Relaxed structures from a DFT study of interstitial N in GaAs (F-43m)

They can include metastable forms and reference structures, such as a clean host or a free molecule. Learned potentials proposed many of the starting structures, and made any amorphous part.

A periodic cell (As64Ga64N, charge +1), relaxed in r2SCAN:
129
Lattice="-11.336 0 11.336 0 11.336 11.336 -11.336 11.336 0" pbc="T T T"
Ga -2.801 2.763 0.048
Ga -2.821 0.013 2.824
Ga -5.666 2.862 2.816
Ga -8.508 5.68 2.828
Ga -2.827 5.66 2.835
Ga -5.666 8.492 2.834
Ga -8.512 11.3 2.82
Ga -11.329 14.16 2.83
As -4.25 4.255 4.25
As -7.083 7.079 4.254
As -9.925 9.906 4.261
As -12.75 12.76 4.252
Ga -5.695 0.07 5.634
Ga -8.531 14.114 5.642
Ga -2.833 2.839 5.669
Ga -8.522 2.867 5.668
Ga -11.368 5.696 5.681
Ga -5.665 5.668 5.672
Ga -8.502 8.492 5.67
Ga -2.83 8.492 5.668
Ga -5.673 11.308 5.663
Ga -11.309 11.365 5.659
Ga -11.335 16.997 5.664
Ga -14.272 8.761 5.785
As -7.088 4.257 7.088
As -9.92 7.078 7.09
As -4.25 7.085 7.087
As -7.088 9.904 7.089
As -12.693 10.005 7.128
As -9.914 12.75 7.104
As -15.586 12.762 7.088
As -12.75 15.589 7.086
Ga -16.865 8.771 8.376
Ga -8.512 0.017 8.511
Ga -11.301 2.775 8.533
Ga -5.666 2.844 8.503
Ga -8.502 5.665 8.51
Ga -2.834 5.669 8.502
Ga -11.328 8.499 8.497
Ga -5.668 8.493 8.507
Ga -8.507 11.315 8.506
Ga -2.824 11.308 8.513
Ga -14.132 11.408 8.533
Ga -5.668 14.1 8.51
Ga -11.312 14.203 8.506
Ga -11.33 19.827 8.504
Ga -14.021 5.425 8.676
As -9.918 4.243 9.922
As -12.754 7.087 9.921
As -7.089 7.083 9.927
As -9.929 9.913 9.931
As -4.25 9.905 9.927
As -7.1 12.725 9.938
As -18.419 12.762 9.918
As -12.726 12.814 9.95
As -15.584 15.592 9.924
As -9.892 15.618 9.922
As -12.75 18.414 9.921
As -15.537 10.008 9.975
Ga -16.987 5.685 11.308
Ga -11.334 5.658 11.339
Ga -5.671 5.665 11.338
Ga -14.175 8.5 11.347
Ga -8.507 8.496 11.34
Ga -5.668 11.315 11.345
Ga -11.333 11.351 11.341
Ga -19.841 14.163 11.34
Ga -8.498 14.18 11.338
Ga -11.322 17.02 11.348
Ga -14.168 19.827 11.34
Ga -17.012 11.366 11.359
Ga -14.164 14.208 11.363
Ga -11.314 22.628 11.355
As -18.408 9.905 12.742
As -12.744 9.917 12.749
As -7.082 15.615 12.733
As -12.747 4.239 12.756
As -15.582 7.076 12.753
As -9.924 7.077 12.752
As -7.097 9.913 12.761
As -21.25 12.736 12.753
As -4.264 12.735 12.765
As -15.571 12.756 12.756
As -9.921 12.769 12.758
As -18.423 15.581 12.752
As -12.752 15.625 12.786
As -15.589 18.414 12.758
As -9.908 18.446 12.751
As -12.756 21.234 12.769
Ga -17.03 14.124 14.145
Ga -8.515 5.655 14.16
Ga -11.335 8.498 14.168
Ga -5.664 8.5 14.159
Ga -14.17 11.322 14.168
Ga -8.504 11.35 14.168
Ga -11.34 14.185 14.177
Ga -14.179 17.036 14.211
Ga -11.378 19.82 14.224
As -15.57 15.503 15.544
As -15.63 21.325 15.543
As -12.748 7.081 15.584
As -15.583 9.904 15.584
As -9.916 9.919 15.577
As -18.43 12.712 15.576
As -12.741 12.733 15.577
As -7.112 12.81 15.563
As -21.255 15.575 15.586
As -9.944 15.619 15.592
As -18.437 18.429 15.575
As -12.878 18.476 15.72
Ga -17.171 16.8 16.854
Ga -8.519 8.501 17.006
Ga -11.333 11.321 17.007
Ga -14.169 14.112 17.009
As -12.746 9.904 18.422
As -15.584 12.711 18.422
As -9.911 12.745 18.409
As -18.472 15.485 18.44
As -12.695 15.491 18.409
As -21.251 18.41 18.419
As -18.463 21.327 18.369
As -15.614 17.729 18.466
N -15.492 19.491 18.492
Ga -19.801 17.023 19.825
As -18.274 18.458 21.116
As -21.235 21.235 21.249
As -12.734 12.704 21.274
As -15.602 15.467 21.33
Ga -19.77 19.819 22.615

A periodic cell (As64Ga64N, atomic moments summing to 0.6 μB), relaxed in r2SCAN:
129
Lattice="-11.336 0 11.336 0 11.336 11.336 -11.336 11.336 0" pbc="T T T"
Ga -11.326 11.317 0.014
Ga -5.663 2.855 2.836
Ga -11.33 8.497 2.849
Ga -14.17 11.323 2.849
Ga -8.483 5.69 2.853
Ga -8.478 11.301 2.856
Ga -11.314 14.097 2.893
As -4.243 4.294 4.223
As -7.079 7.121 4.261
As -9.92 9.91 4.274
As -12.764 12.736 4.28
Ga -2.835 2.876 5.65
Ga -5.667 0.02 5.671
Ga -8.504 2.854 5.679
Ga -11.344 5.701 5.72
Ga -5.676 5.682 5.662
Ga -14.164 8.509 5.675
Ga -8.56 8.48 5.737
Ga -2.833 8.5 5.667
Ga -11.329 11.35 5.672
Ga -5.677 11.303 5.661
As -7.111 4.292 7.096
As -4.252 7.086 7.087
As -7.098 9.911 7.098
As -12.792 9.996 7.056
As -15.612 12.821 7.063
As -9.915 12.769 7.088
As -12.747 15.601 7.086
As -10.057 7.15 7.236
Ga -5.689 2.873 8.506
Ga -8.545 5.696 8.523
Ga -2.833 5.677 8.505
Ga -17.002 8.51 8.511
Ga -5.67 8.501 8.507
Ga -19.831 11.326 8.504
Ga -2.839 11.318 8.503
Ga -14.2 11.412 8.472
Ga -8.485 11.365 8.504
Ga -5.703 14.108 8.494
Ga -11.33 14.187 8.508
Ga -11.463 8.749 8.651
As -9.851 4.154 9.927
As -7.09 7.088 9.925
As -4.255 9.912 9.93
As -15.625 10.005 9.88
As -18.406 12.742 9.912
As -7.094 12.747 9.942
As -12.75 12.774 9.923
As -15.59 15.603 9.926
As -9.909 15.606 9.922
As -12.748 18.425 9.923
As -12.844 6.373 10.027
N -12.678 8.164 9.988
As -9.869 10.013 9.963
Ga -14.011 8.787 11.207
Ga -16.943 5.698 11.326
Ga -5.672 5.675 11.347
Ga -19.822 8.498 11.342
Ga -8.506 8.508 11.332
Ga -5.673 11.326 11.35
Ga -17.009 11.358 11.347
Ga -2.834 14.127 11.346
Ga -14.167 14.187 11.34
Ga -8.473 14.217 11.347
Ga -11.33 17.015 11.344
Ga -14.167 19.836 11.344
Ga -11.292 11.42 11.374
Ga -19.795 14.109 11.362
Ga -11.198 5.421 11.492
As -15.43 7.157 12.611
As -9.931 7.086 12.747
As -12.748 4.134 12.839
As -18.396 9.908 12.754
As -7.095 9.915 12.767
As -12.7 10.027 12.812
As -21.235 12.712 12.776
As -4.259 12.738 12.775
As -15.584 12.771 12.76
As -9.885 12.827 12.789
As -18.422 15.586 12.76
As -12.752 15.602 12.762
As -7.05 15.636 12.755
As -15.587 18.425 12.763
As -9.91 18.425 12.761
As -12.75 21.245 12.768
Ga -14.148 5.696 14.125
Ga -16.935 8.475 14.115
Ga -8.507 5.672 14.17
Ga -11.341 8.51 14.173
Ga -14.172 11.369 14.195
Ga -8.494 11.359 14.179
Ga -17.007 14.174 14.178
Ga -11.329 14.214 14.202
Ga -14.172 17.009 14.182
Ga -17.008 19.838 14.178
As -12.747 7.087 15.584
As -15.578 9.911 15.576
As -9.906 9.92 15.581
As -18.415 12.745 15.596
As -12.734 12.751 15.588
As -7.082 12.778 15.595
As -21.251 15.582 15.59
As -15.586 15.582 15.594
As -9.917 15.632 15.622
As -18.425 18.418 15.59
As -12.754 18.423 15.602
As -15.596 21.251 15.6
Ga -11.328 5.673 17.003
Ga -8.498 8.507 17.006
Ga -11.328 11.325 17.005
Ga -14.181 14.121 16.975
Ga -19.83 14.175 17.006
Ga -17.006 17.004 17.005
As -12.75 9.913 18.42
As -15.596 12.721 18.411
As -9.907 12.742 18.417
As -12.743 15.501 18.367
As -18.411 15.58 18.427
As -21.249 18.425 18.423
As -15.588 18.424 18.425
As -18.41 21.257 18.416
Ga -14.309 16.788 19.697
Ga -11.334 14.131 19.848
Ga -19.825 17.01 19.837
Ga -22.666 19.84 19.842
As -12.751 12.723 21.263
As -15.646 15.489 21.254
As -18.404 18.42 21.257
As -21.242 21.247 21.263

A periodic cell (As27Ga27N, charge -1), relaxed in r2SCAN:
55
Lattice="-8.502 0 8.502 0 8.502 8.502 -8.502 8.502 0" pbc="T T T"
Ga -0.237 0.181 0.272
N -8.208 9.687 1.863
Ga -0.19 2.725 2.775
Ga -5.65 2.855 2.831
Ga -8.473 5.712 2.815
As -7.03 7.178 4.162
As -4.224 4.255 4.259
As -10.039 9.908 4.298
Ga -5.657 5.741 5.599
Ga -8.486 8.544 5.599
Ga -8.454 2.868 5.673
Ga -11.336 5.689 5.659
Ga -11.383 11.294 5.717
Ga -14.258 8.482 5.778
As -9.879 7.108 7.042
As -7.035 4.316 7.056
As -4.218 7.099 7.072
As -12.765 9.909 7.123
As -7.072 9.93 7.057
As -9.914 12.731 7.056
Ga -5.572 2.984 8.496
Ga -14.192 5.734 8.478
Ga -8.475 5.705 8.473
Ga -11.291 8.492 8.493
Ga -5.645 8.526 8.482
Ga -8.486 11.35 8.493
Ga -11.31 14.161 8.471
As -15.025 9.592 9.523
As -9.895 4.274 9.864
As -12.611 6.989 9.913
As -7.058 7.103 9.91
As -9.884 9.92 9.919
As -4.236 9.941 9.907
As -12.677 12.809 9.944
As -7.069 12.771 9.913
As -10.024 15.541 9.966
Ga -11.254 5.621 11.345
Ga -13.909 8.479 11.314
Ga -11.274 11.357 11.345
Ga -14.185 14.147 11.336
Ga -8.477 8.506 11.35
Ga -2.919 8.472 11.386
As -15.62 12.62 12.621
As -9.86 7.051 12.766
As -12.642 9.929 12.794
As -7.06 9.931 12.767
As -9.869 12.794 12.764
As -12.844 15.58 12.812
Ga -14.159 11.338 14.121
Ga -16.911 14.086 14.139
Ga -11.247 8.489 14.195
As -9.896 9.98 15.583
As -12.789 12.789 15.554
As -15.743 15.604 15.658
Ga -11.355 11.392 16.963

A periodic cell (As27Ga27N, charge +1), relaxed in r2SCAN:
55
Lattice="-8.502 0 8.502 0 8.502 8.502 -8.502 8.502 0" pbc="T T T"
Ga -0.242 0.17 0.097
Ga -0.264 2.741 2.693
Ga -2.828 5.648 2.86
Ga -5.516 8.275 3
As -4.254 4.239 4.249
As -9.972 9.853 4.234
As -7.105 7.024 4.289
Ga -2.766 2.855 5.616
Ga -5.746 11.348 5.602
Ga -5.695 0.031 5.682
Ga -5.678 5.607 5.7
Ga -2.855 8.448 5.66
Ga -8.514 8.497 5.663
As -12.623 9.896 6.993
As -7.088 4.192 7.12
As -9.914 7.053 7.059
As -4.273 7.066 7.082
As -7.102 9.917 7.057
As -9.891 12.774 7.066
Ga -13.887 11.439 8.338
Ga -2.948 11.385 8.441
Ga -8.503 5.657 8.497
Ga -2.791 5.705 8.477
Ga -11.278 8.494 8.492
Ga -5.691 8.506 8.479
Ga -8.491 11.35 8.481
N -8.098 1.67 9.715
As -10.019 4.293 9.842
As -12.687 7.037 9.891
As -7.099 7.083 9.896
As -14.87 9.81 9.86
As -9.891 9.923 9.903
As -4.286 9.927 9.894
As -12.671 12.807 9.931
As -7.092 12.77 9.91
As -9.968 15.596 9.967
Ga -5.728 5.631 11.308
Ga -8.496 8.502 11.326
Ga -2.944 8.478 11.345
Ga -11.29 11.335 11.316
Ga -5.68 11.346 11.32
Ga -8.52 14.161 11.32
As -15.693 12.669 12.629
As -9.915 7.088 12.74
As -7.091 9.931 12.742
As -12.72 9.948 12.759
As -9.927 12.767 12.761
As -12.849 15.559 12.752
Ga -11.382 14.184 14.147
Ga -8.482 5.696 14.158
Ga -8.511 11.332 14.154
As -10.037 9.978 15.51
As -12.861 12.795 15.522
As -15.643 15.728 15.676
Ga -14.223 14.22 16.991

A periodic cell (As27Ga27N, charge +1), relaxed in r2SCAN:
55
Lattice="-8.502 0 8.502 0 8.502 8.502 -8.502 8.502 0" pbc="T T T"
Ga -0.238 0.136 0.133
Ga -0.249 2.751 2.731
Ga -5.649 2.843 2.837
Ga -2.785 5.638 2.879
Ga -5.453 8.291 2.979
As -4.229 4.244 4.268
As -7.077 7.062 4.262
As -9.973 9.866 4.261
Ga -5.682 0.026 5.708
Ga -8.488 2.833 5.654
Ga -5.659 5.647 5.679
Ga -8.488 8.515 5.659
Ga -2.814 8.451 5.687
Ga -11.273 11.351 5.655
As -12.639 9.904 7.037
As -7.08 4.235 7.095
As -9.896 7.075 7.058
As -4.251 7.07 7.094
As -7.076 9.915 7.076
As -9.878 12.764 7.089
Ga -5.431 2.964 8.343
Ga -14.186 5.703 8.513
Ga -8.487 5.682 8.497
Ga -11.26 8.5 8.507
Ga -5.664 8.505 8.498
Ga -8.468 11.345 8.499
Ga -11.3 14.18 8.492
As -9.976 4.294 9.851
As -12.636 7.015 9.903
As -7.076 7.083 9.913
As -14.871 9.816 9.863
As -9.867 9.92 9.922
As -4.258 9.926 9.912
N -16.629 9.987 9.919
As -7.066 12.762 9.929
As -12.674 12.785 9.95
As -9.977 15.564 9.978
Ga -5.708 5.631 11.329
Ga -8.471 8.499 11.346
Ga -11.273 11.327 11.335
Ga -8.493 14.165 11.327
Ga -2.921 8.475 11.364
As -15.663 12.668 12.655
As -9.882 7.081 12.766
As -12.687 9.938 12.787
As -7.065 9.929 12.758
As -9.905 12.769 12.766
As -12.829 15.56 12.774
Ga -14.216 11.342 14.126
Ga -16.96 14.188 14.19
Ga -11.356 14.184 14.16
As -9.986 9.978 15.538
As -12.822 12.787 15.541
As -15.614 15.716 15.711
Ga -11.411 11.379 16.964

A periodic cell (As27Ga27N, atomic moments summing to 0.6 μB), relaxed in r2SCAN:
55
Lattice="-8.502 0 8.502 0 8.502 8.502 -8.502 8.502 0" pbc="T T T"
Ga -2.856 0.032 2.847
Ga -5.693 2.876 2.844
Ga -2.862 5.702 2.841
Ga -0.011 2.85 2.86
Ga -8.497 5.758 2.868
As -4.285 4.298 4.27
As -7.11 7.173 4.298
As -9.945 9.941 4.284
Ga -5.687 0.037 5.666
Ga -8.526 2.878 5.661
Ga -2.86 2.874 5.676
Ga -5.704 5.724 5.684
Ga -8.675 8.406 5.713
N -6.23 9.867 5.967
As -7.108 4.284 7.088
As -10.046 6.999 7.115
As -4.29 7.17 7.075
As -12.775 9.955 7.089
As -9.953 12.833 7.066
As -7.391 9.691 7.348
Ga -8.521 0.056 8.514
Ga -5.681 2.88 8.508
Ga -14.19 5.735 8.512
Ga -8.546 5.659 8.522
Ga -2.866 5.757 8.477
Ga -11.375 8.523 8.503
Ga -2.864 11.354 8.503
Ga -8.515 11.498 8.511
Ga -5.699 8.429 8.623
As -9.851 9.932 9.835
As -12.784 7.135 9.946
As -4.288 9.946 9.932
As -15.593 9.96 9.933
As -12.736 12.798 9.895
As -9.934 15.637 9.925
As -9.957 4.25 9.951
As -7.121 7.028 9.984
As -7.087 12.839 9.952
Ga -11.216 11.377 11.201
Ga -8.513 8.524 11.343
Ga -14.169 14.163 11.348
Ga -14.175 8.584 11.386
As -12.595 10.005 12.591
As -9.921 12.796 12.727
As -9.944 7.125 12.755
As -7.106 9.954 12.755
As -15.61 12.799 12.75
As -12.778 15.607 12.758
Ga -13.962 11.489 13.949
Ga -11.363 8.578 14.144
Ga -8.512 5.729 14.165
Ga -11.4 14.138 14.155
As -9.937 9.96 15.586
As -12.793 12.778 15.611
As -15.608 15.64 15.595

A periodic cell (As27Ga27N, charge -1), relaxed in r2SCAN:
55
Lattice="-8.502 0 8.502 0 8.502 8.502 -8.502 8.502 0" pbc="T T T"
As -4.222 4.247 4.226
As -7.064 7.092 4.203
As -9.922 9.911 4.213
Ga -5.631 5.693 5.629
Ga -8.479 8.518 5.622
Ga -11.313 11.323 5.649
Ga -8.491 13.992 5.581
Ga -5.745 0.189 5.758
As -7.051 4.277 7.048
As -9.899 7.103 7.053
As -4.201 7.092 7.063
As -7.052 9.912 7.056
As -12.703 9.992 7.092
As -9.935 12.693 7.056
Ga -8.278 0.321 8.288
Ga -11.309 2.82 8.491
Ga -5.585 2.929 8.507
Ga -8.473 5.686 8.468
Ga -11.341 8.501 8.471
Ga -5.62 8.516 8.479
Ga -8.485 11.315 8.485
Ga -5.604 13.973 8.493
Ga -11.198 14.253 8.489
As -9.808 15.783 9.82
As -9.892 4.261 9.89
As -12.766 7.04 9.85
As -7.054 7.099 9.896
As -9.909 9.898 9.903
As -4.206 9.904 9.924
As -15.492 10.016 9.937
As -12.66 12.854 9.9
As -7.053 12.672 9.95
Ga -8.488 14.24 11.206
Ga -8.493 2.827 11.311
Ga -11.32 5.678 11.303
Ga -5.617 5.713 11.331
Ga -14.138 8.489 11.286
Ga -8.475 8.503 11.327
Ga -5.638 11.31 11.325
Ga -11.302 11.363 11.3
Ga -11.344 16.921 11.353
As -9.86 7.041 12.743
As -12.701 9.903 12.7
As -7.09 9.976 12.706
As -15.523 12.704 12.662
As -9.902 12.848 12.668
As -12.85 15.665 12.856
Ga -11.288 8.486 14.13
Ga -14.128 11.31 14.124
Ga -8.507 11.42 14.085
Ga -11.334 14.209 14.125
As -9.931 10.001 15.495
As -12.668 12.698 15.527
N -15.482 16.692 15.546
As -15.991 14.987 15.979

A periodic cell (As27Ga27N, charge +1), relaxed in HSE06:
55
Lattice="-8.502 0 8.502 0 8.502 8.502 -8.502 8.502 0" pbc="T T T"
Ga -2.828 2.813 0.023
Ga -5.528 5.448 0.18
Ga -0.03 2.834 2.835
Ga -2.859 5.645 2.822
Ga -5.683 8.5 2.844
As -7.087 7.078 4.245
As -9.924 9.893 4.237
As -4.261 4.241 4.255
Ga -0.188 5.504 5.52
Ga -2.836 2.81 5.638
Ga -8.544 2.92 5.627
Ga -11.382 5.719 5.671
Ga -5.672 5.669 5.665
Ga -8.511 8.487 5.659
Ga -2.866 8.501 5.654
Ga -5.688 11.293 5.671
Ga -5.772 0.269 5.789
As -7.088 4.262 7.079
As -9.929 7.088 7.087
As -4.249 7.082 7.078
As -7.094 9.887 7.087
As -12.709 10 7.146
As -9.962 12.684 7.108
Ga -8.364 0.3 8.364
Ga -5.63 2.933 8.537
Ga -8.506 5.67 8.492
Ga -2.8 5.71 8.497
Ga -11.339 8.494 8.496
Ga -5.671 8.482 8.501
Ga -8.51 11.281 8.505
As -9.787 15.649 9.785
As -9.922 4.258 9.913
As -12.762 7.093 9.925
As -7.1 7.084 9.92
As -9.95 9.915 9.934
As -4.24 9.881 9.915
As -15.523 10.011 9.97
As -7.11 12.655 9.982
As -12.73 12.845 9.958
Ga -8.51 8.499 11.319
Ga -11.344 11.371 11.335
Ga -8.505 14.204 11.3
Ga -11.318 16.967 11.316
Ga -5.673 5.731 11.377
Ga -5.637 11.285 11.353
As -9.956 7.099 12.721
As -12.755 9.931 12.732
As -7.153 9.974 12.72
As -15.571 12.718 12.731
As -9.96 12.837 12.726
As -12.844 15.675 12.848
As -9.972 9.984 15.509
As -12.725 12.687 15.563
As -15.641 14.942 15.657
N -15.483 16.687 15.669

A periodic cell (As27Ga27N, net moment 1 μB), relaxed in HSE06:
55
Lattice="-8.502 0 8.502 0 8.502 8.502 -8.502 8.502 0" pbc="T T T"
Ga -8.43 5.735 2.813
Ga -8.499 11.321 2.839
Ga -2.733 5.434 2.97
As -6.955 7.213 4.109
As -9.912 9.895 4.248
As -4.263 4.141 4.32
Ga -5.674 5.72 5.584
Ga -0.035 5.671 5.639
Ga -8.496 8.453 5.645
Ga -8.517 2.872 5.65
Ga -11.337 5.735 5.696
Ga -11.324 11.277 5.694
Ga -5.696 11.347 5.657
As -7.13 4.36 7.022
As -4.261 7.092 7.06
As -7.103 9.909 7.055
As -12.829 9.966 7.056
As -9.929 12.75 7.071
As -10.03 7.194 7.178
Ga -5.72 2.939 8.43
Ga -5.826 14.001 8.352
Ga -8.559 5.724 8.482
Ga -2.841 5.678 8.481
Ga -5.685 8.502 8.476
Ga -8.523 11.31 8.474
Ga -2.853 11.318 8.49
Ga -11.481 8.724 8.629
As -15.632 10.007 9.829
As -9.883 4.196 9.892
As -7.106 7.101 9.906
As -4.263 9.901 9.905
As -7.138 12.682 9.905
As -12.763 12.778 9.902
As -9.918 15.592 9.9
N -12.637 8.161 10.005
As -9.912 10.003 9.95
As -12.978 6.417 10.131
Ga -13.996 8.834 11.16
Ga -5.682 5.684 11.317
Ga -8.537 8.508 11.31
Ga -2.834 8.5 11.322
Ga -5.681 11.302 11.326
Ga -11.287 11.455 11.364
As -9.956 7.085 12.726
As -7.127 9.919 12.744
As -15.6 12.769 12.738
As -12.768 15.6 12.741
As -12.695 10.041 12.787
As -9.874 12.876 12.769
Ga -5.69 8.509 14.144
Ga -11.358 8.511 14.15
As -12.747 12.725 15.537
As -9.929 9.933 15.555
As -15.621 15.596 15.556
Ga -8.526 8.512 16.981

A periodic cell (As27Ga27N, charge -1), relaxed in HSE06:
55
Lattice="-8.502 0 8.502 0 8.502 8.502 -8.502 8.502 0" pbc="T T T"
Ga -2.867 5.68 2.848
Ga -5.701 8.504 2.832
Ga -5.676 2.82 2.862
Ga -8.522 11.326 2.856
As -9.954 9.911 4.248
As -4.279 4.263 4.277
As -7.116 7.101 4.271
Ga -2.858 2.827 5.675
Ga -5.702 5.684 5.697
Ga -8.547 8.515 5.691
Ga -2.842 8.505 5.696
Ga -5.686 11.313 5.688
Ga -8.594 13.989 5.678
Ga -5.888 0.322 5.894
As -7.122 4.274 7.118
As -9.968 7.09 7.104
As -4.273 7.098 7.115
As -7.115 9.91 7.118
As -12.737 10.019 7.176
As -10.011 12.702 7.151
Ga -8.405 0.185 8.421
Ga -8.54 5.693 8.537
Ga -11.389 8.488 8.531
Ga -5.69 8.513 8.55
Ga -8.547 11.307 8.546
Ga -2.844 11.308 8.531
Ga -5.66 2.931 8.587
Ga -5.675 13.974 8.567
Ga -11.339 14.217 8.554
As -9.815 15.67 9.823
As -9.945 4.249 9.947
As -12.824 7.044 9.909
As -7.105 7.09 9.97
As -9.975 9.902 9.97
As -4.246 9.903 9.964
As -15.58 9.995 9.97
As -7.145 12.7 10.005
As -12.772 12.86 10.014
Ga -8.548 14.209 11.339
Ga -11.318 16.921 11.332
Ga -8.543 8.484 11.381
Ga -11.372 11.365 11.369
Ga -14.184 14.253 11.481
As -7.179 10.002 12.735
As -15.614 12.692 12.742
As -9.931 7.043 12.811
As -12.768 9.901 12.763
As -10.006 12.851 12.771
As -12.857 15.789 12.867
Ga -8.586 11.42 14.162
Ga -11.472 14.243 14.183
As -15.194 14.981 15.178
As -9.961 9.976 15.583
As -12.722 12.672 15.618
N -15.626 16.681 15.688

A periodic cell (As27Ga27N, net moment 1 μB), relaxed in HSE06:
55
Lattice="-8.502 0 8.502 0 8.502 8.502 -8.502 8.502 0" pbc="T T T"
Ga -2.842 2.812 0.044
Ga -5.546 5.47 0.17
Ga -8.52 5.724 2.807
Ga -5.677 2.809 2.876
Ga -0.043 2.819 2.851
Ga -2.869 5.669 2.858
Ga -5.699 8.517 2.859
As -4.278 4.252 4.279
As -7.105 7.099 4.272
As -9.955 9.907 4.268
Ga -0.178 5.49 5.548
Ga -2.867 2.818 5.683
Ga -8.578 2.939 5.65
Ga -11.416 5.725 5.702
Ga -5.69 5.683 5.691
Ga -8.534 8.505 5.689
Ga -2.865 8.514 5.693
Ga -5.699 11.32 5.696
Ga -5.836 0.275 5.843
As -7.11 4.277 7.108
As -9.953 7.101 7.12
As -4.273 7.102 7.108
As -7.11 9.905 7.11
As -9.985 12.694 7.116
As -12.751 10.015 7.171
Ga -8.39 0.276 8.393
Ga -8.533 5.679 8.529
Ga -2.803 5.73 8.518
Ga -11.368 8.52 8.524
Ga -5.692 8.506 8.536
Ga -8.522 11.316 8.527
Ga -5.651 2.947 8.578
As -9.828 15.691 9.832
As -9.948 4.259 9.949
As -12.778 7.098 9.947
As -7.121 7.098 9.951
As -9.961 9.933 9.956
As -4.263 9.904 9.957
As -15.557 10.009 9.979
As -7.109 12.688 9.997
As -12.738 12.873 9.982
Ga -5.704 5.727 11.417
Ga -8.528 8.521 11.358
Ga -11.366 11.379 11.361
Ga -11.359 16.963 11.363
As -15.618 12.698 12.738
As -9.984 12.865 12.741
As -9.956 7.103 12.764
As -12.769 9.931 12.767
As -7.172 10.002 12.754
As -12.891 15.694 12.894
As -9.977 9.997 15.553
As -12.726 12.685 15.613
As -15.621 14.905 15.625
N -15.58 16.696 15.65

A periodic cell (As27Ga27N, charge -3), relaxed in HSE06:
55
Lattice="-8.502 0 8.502 0 8.502 8.502 -8.502 8.502 0" pbc="T T T"
Ga -0.002 0.003 0.001
Ga -2.835 2.833 0.046
Ga -5.678 5.668 0.059
Ga -2.825 0.065 2.83
Ga -0.048 2.831 2.838
Ga -8.442 5.668 2.826
Ga -2.834 5.668 2.835
Ga -5.669 8.459 2.835
As -4.25 4.239 4.255
As -7.097 7.1 4.269
As -9.893 9.898 4.28
Ga -5.676 0.065 5.678
Ga -8.46 2.834 5.666
Ga -5.668 5.668 5.672
Ga -0.06 5.667 5.681
Ga -2.835 8.462 5.668
Ga -11.328 11.326 5.681
Ga -8.506 8.48 5.797
As -10.027 6.969 6.978
As -7.002 9.983 7.007
As -7.101 4.27 7.101
As -4.265 7.101 7.101
As -12.728 9.898 7.115
As -9.893 12.724 7.116
Ga -2.824 5.668 8.446
Ga -5.669 2.831 8.456
Ga -8.499 5.796 8.507
Ga -11.21 8.48 8.5
Ga -5.794 8.478 8.513
Ga -8.501 11.19 8.505
As -12.747 12.76 9.754
As -9.904 4.27 9.907
As -12.738 7.1 9.907
As -15.58 9.927 9.929
As -4.273 9.9 9.896
As -7.109 12.725 9.895
As -9.921 15.582 9.925
As -6.966 6.962 10.042
As -9.998 9.984 10.005
Ga -8.494 8.479 11.213
Ga -5.675 11.327 11.329
Ga -11.613 11.624 11.608
Ga -13.889 13.908 11.618
As -9.906 7.1 12.74
As -7.11 9.901 12.732
As -9.759 12.764 12.745
As -12.755 9.773 12.753
As -15.752 12.76 12.763
N -12.753 12.756 12.755
As -12.752 15.775 12.756
Ga -13.897 11.624 13.897
Ga -11.618 13.912 13.892
As -9.927 9.928 15.58
As -15.585 15.583 15.586
As -12.76 12.762 15.752

A periodic cell (As27Ga27N, charge -2, net moment 1 μB), relaxed in HSE06:
55
Lattice="-8.502 0 8.502 0 8.502 8.502 -8.502 8.502 0" pbc="T T T"
Ga 0.001 0.003 0.003
Ga -2.828 2.836 0.028
Ga -5.686 5.671 0.037
Ga -2.821 0.084 2.827
Ga -0.028 2.835 2.83
Ga -8.469 5.671 2.819
Ga -2.832 5.66 2.833
Ga -5.685 8.43 2.82
As -4.25 4.243 4.255
As -7.107 7.083 4.272
As -9.887 9.919 4.276
Ga -5.68 0.084 5.682
Ga -8.479 2.836 5.676
Ga -5.671 5.66 5.673
Ga -0.034 5.67 5.69
Ga -2.817 8.431 5.686
Ga -11.33 11.333 5.676
Ga -8.508 8.489 5.771
As -10.016 6.995 6.989
As -7.018 9.983 7.024
As -7.106 4.273 7.106
As -4.269 7.084 7.11
As -12.731 9.917 7.118
As -9.9 12.736 7.105
Ga -5.676 2.834 8.473
Ga -2.813 5.67 8.468
Ga -8.501 5.798 8.505
Ga -11.235 8.489 8.497
Ga -5.766 8.488 8.515
Ga -8.5 11.24 8.506
As -12.742 12.757 9.802
As -9.899 4.273 9.902
As -12.734 7.084 9.899
As -15.578 9.919 9.93
As -4.269 9.92 9.893
As -7.101 12.738 9.906
As -9.925 15.596 9.928
As -6.981 6.989 10.027
As -9.982 9.983 9.988
Ga -8.492 8.488 11.24
Ga -5.672 11.334 11.334
Ga -11.574 11.506 11.567
Ga -13.905 13.96 11.599
As -9.896 7.083 12.738
As -7.115 9.921 12.736
As -9.811 12.758 12.743
As -12.753 9.729 12.755
N -12.758 12.749 12.751
As -15.701 12.757 12.767
As -12.753 15.79 12.755
Ga -13.938 11.505 13.939
Ga -11.608 13.957 13.905
As -9.926 9.919 15.582
As -15.58 15.595 15.583
As -12.765 12.758 15.703
